Tetragonal TaRe3 from first principles

This crystal was built from TaW3 (P4/nmm; itself made from W by substitution) by replacing W by Re.

The geometry is from r2SCAN (500 eV cutoff) under symmetry constraints. Values from the hybrid HSE06, PBEsol and the machine-learned potential SevenNet-0 follow a separate relaxation.

Computing times, on virtual CPUs of a shared AMD EPYC server
Method | k-points | One run
r2SCAN | 12×12×3 | 49 s on 1 CPU
PBEsol | 12×12×3 | 35 s on 1 CPU
r2SCAN+rVV10+SOC | 12×12×3 | 58 s on 2 CPUs
HSE06 | 10×10×3 | 38 s on 6 CPUs
SevenNet-0 | n/a | under 1 s on 1 CPU
One run is the wall time to compute the 8-atom cell from scratch, at fixed geometry with those k-points, plus any analysis of its bands, orbitals and charges, which differs between methods.

A machine-learned potential finds that this structure, once disturbed, distorts and gains at least 24 meV per atom. HSE06 tends to make a metal's bands too wide and its moments too large, so a GGA is often nearer to measurement. The density of states is a broadened average over interpolated bands, and can be 20% or more from the value at the Fermi level itself. A review of the runs doubts the density of states from HSE06, as this method may have relaxed the cell to another structure than the given one.

The crystal is tetragonal (P4/nmm). Its primitive cell in POSCAR format:
TaRe3
1.0
3.1343 0 0
0 3.1343 0
0 0 12.627
Ta Re
2 6
Direct
0.5 0 0.1912
0 0.5 0.8088
0.5 0 0.6871
0 0.5 0.5595
0.5 0 0.4405
0 0.5 0.3129
0 0.5 0.0615
0.5 0 0.9385

Property | r2SCAN | HSE06 | PBEsol | SevenNet-0
Formation energy (eV/atom) | −0.060 | −0.110 | 0.012 | −0.168
Volume per atom (Å³) | 15.51 | 15.46 | 15.31 | 15.77
Bulk modulus (GPa) | n/a | n/a | 336 | 307
Density of states at E_F (states/eV per atom) | 0.69 | 0.50 | 0.73 | n/a
Shear modulus (GPa) | n/a | n/a | 143 | 20
Debye temperature from elasticity (K) | n/a | n/a | 359 | 136
Highest phonon at Γ (cm⁻¹) | n/a | n/a | 192 | 157

It has no band gap in r2SCAN, and the states at the Fermi level are mainly Re d. It has none in HSE06 either.

At 0 K, PBEsol finds no imaginary vibration at the zone centre, though SevenNet-0 finds a vibration that is very soft or unstable.